Relaxed structures: Ga5AlN6

In Ga5AlN6, every Al atom was replaced by B, Sc or In. Each began in the structure of Ga5AlN6, and the atoms and the lattice relaxed within its symmetry.

Ga5BN6 (R3), relaxed in PBEsol (VASP):
{"group": "R3", "cell": {"a": 5.329, "c": 15.038}, "sites": [["B", "3a", 0, 0, 0.666], ["Ga", "3a", 0, 0, 0.0047], ["Ga", "3a", 0, 0, 0.3282], ["Ga", "9b", 0.0121, 0.3334, 0.4996], ["N", "3a", 0, 0, 0.1328], ["N", "3a", 0, 0, 0.4536], ["N", "3a", 0, 0, 0.7763], ["N", "9b", 0.0086, 0.2927, 0.6298]]}

Ga5ScN6 (R3), relaxed in r2SCAN (VASP):
{"group": "R3", "cell": {"a": 5.632, "c": 15.611}, "sites": [["Ga", "3a", 0, 0, 0.0017], ["Ga", "3a", 0, 0, 0.6647], ["Ga", "9b", 0.0017, 0.3412, 0.5002], ["N", "3a", 0, 0, 0.2057], ["N", "3a", 0, 0, 0.5364], ["N", "3a", 0, 0, 0.8759], ["N", "9b", 0.0023, 0.3564, 0.3752], ["Sc", "3a", 0, 0, 0.3392]]}

Ga5InN6 (R3), relaxed in r2SCAN (VASP):
{"group": "R3", "cell": {"a": 5.629, "c": 15.831}, "sites": [["Ga", "3a", 0, 0, 0.3352], ["Ga", "3a", 0, 0, 0.9978], ["Ga", "9b", 0.007, 0.3371, 0.8333], ["In", "3a", 0, 0, 0.6644], ["N", "3a", 0, 0, 0.1226], ["N", "3a", 0, 0, 0.4616], ["N", "3a", 0, 0, 0.7989], ["N", "9b", 0.0275, 0.3365, 0.9565]]}

Ga5ScN6 (R3), held on the lattice of Ga5AlN6, relaxed in r2SCAN (VASP):
{"group": "R3", "cell": {"a": 5.497, "c": 15.487}, "sites": [["Ga", "3a", 0, 0, 0.3364], ["Ga", "3a", 0, 0, 0.9987], ["Ga", "9b", 0.0077, 0.3354, 0.8334], ["N", "3a", 0, 0, 0.1234], ["N", "3a", 0, 0, 0.4633], ["N", "3a", 0, 0, 0.7942], ["N", "9b", 0.0238, 0.3362, 0.9574], ["Sc", "3a", 0, 0, 0.6616]]}
